Monoclinic ZrNbSi4 from first principles

This crystal was built from ZrTiSi4 (C2/m; itself made from TiSi2 by substitution) by replacing Ti by Nb.

Method
Structure relaxed by r2SCAN in the program VASP. Relaxed separately: PBEsol (VASP) and the machine-learned potential SevenNet-0.

Computing times, on virtual CPUs of a shared Intel Xeon server
Method | k-points | One run
r2SCAN (VASP) | 8×8×4 | not given
r2SCAN (GPAW) | 8×8×4 | 9.7 min on 8 CPUs
PBEsol (VASP) | 8×8×4 | not given
LAK (VASP) | 8×8×4 | not given
SevenNet-0 | n/a | under 1 s on 1 CPU
One run is the wall time to compute the 12-atom cell from scratch, at fixed geometry with those k-points, plus any analysis of its bands, orbitals and charges, which differs between methods.

The density of states is a broadened average over interpolated bands, and can be 20% or more from the value at the Fermi level itself.

Properties
Method | Formation energy (eV/atom) | Volume per atom (Å³) | Bulk modulus (GPa) | Density of states within 0.4 eV of E_F (states/eV per atom)
r2SCAN | −0.510 | 15.80 | n/a | 0.37
PBEsol | −0.618 | 15.48 | n/a | 0.39
SevenNet-0 | −0.578 | 15.96 | 145 | n/a

It has no band gap in r2SCAN, and the states at the Fermi level are mainly Nb d, Zr d and Si p.

Stability
At 0 K, SevenNet-0 finds it unstable, with imaginary vibration in a supercell of 24 atoms (down to 53i cm⁻¹).

Structure
data_ZrNbSi4
_symmetry_space_group_name_H-M 'C2/m'
_symmetry_Int_Tables_number 12
_cell_length_a 14.497
_cell_length_b 3.615
_cell_length_c 7.237
_cell_angle_alpha 90
_cell_angle_beta 90.08
_cell_angle_gamma 90
loop_
_atom_site_label
_atom_site_fract_x
_atom_site_fract_y
_atom_site_fract_z
Si1 0.5529 0 0.3677
Si2 0.2489 0 0.3727
Si3 0.4434 0 0.1181
Si4 0.7485 0 0.124
Nb1 0.1097 0 0.1216
Zr1 0.1056 0 0.6258